Computed properties of Mg7HgS2Te6 (Pm)

Mg7HgS2Te6 was built from Zn4STe3 (R3m; itself made from ZnTe by substitution) by replacing Zn by Mg, then replacing 12.5% of the Mg by Hg in an ordered pattern.

Method
Structure relaxed by PBEsol in the program VASP. Also run on that structure: the hybrid HSE06 (VASP).

Computing times, on virtual CPUs of a shared Intel Xeon server
Method | k-points | One run
PBEsol (VASP) | 6×3×2 | 4.9 min on 1 CPU
r2SCAN (VASP) | 6×3×2 | 4.5 min on 2 CPUs
r2SCAN0 (VASP) | 3×2×1 | 4.1 min on 2 CPUs
HSE06 (VASP) | 3×2×1 | 3.3 min on 2 CPUs
One run is the wall time to compute the 16-atom cell from scratch, at fixed geometry with those k-points, plus any analysis of its bands, orbitals and charges, which differs between methods.

Spin-orbit coupling is left out of the properties listed below, though the crystal holds Hg and Te. The formation energy's elemental references include the S8 molecule.

Structure
The crystal is monoclinic (Pm). Its primitive cell in fractional coordinates:
a, b, c = 4.425, 7.628, 14.723 Å; α, β, γ = 100.07°, 90°, 90°
S 0.5 0.0607 0.6843
S 0 0.5616 0.6847
Hg 0.5 0.8723 0.1192
Mg 0 0.3749 0.1141
Mg 0 0.1277 0.3831
Mg 0.5 0.6273 0.3822
Mg 0 0.8814 0.6452
Mg 0.5 0.3819 0.6458
Mg 0.5 0.1165 0.8525
Mg 0 0.6183 0.853
Te 0 0.0717 0.1909
Te 0.5 0.5563 0.1901
Te 0 0.817 0.4531
Te 0.5 0.3178 0.4538
Te 0 0.3072 0.9234
Te 0.5 0.8076 0.9247

Properties
Property | Method and value
Band gap (eV) | PBEsol gives 1.06, HSE06 gives 1.92
Formation energy (eV/atom) | PBEsol gives −0.833
Volume per atom (Å³) | PBEsol gives 30.58

In PBEsol the gap is direct in this ordered cell; the valence edge is mainly Te p; the conduction edge is mainly Te s, Hg s and Mg s. r2SCAN0 typically makes a semiconductor's gap 0.7 eV too wide. The hybrid r2SCAN0 in the program VASP disagrees on the band gap, giving 2.86 eV.

Stability
At 0 K, the machine-learned potential PET-OMat-S finds no imaginary vibration in a supercell of 32 atoms. Its PBEsol energy of mixing from Mg4STe3 and Hg4STe3 in the R3m structure is −9 meV/atom.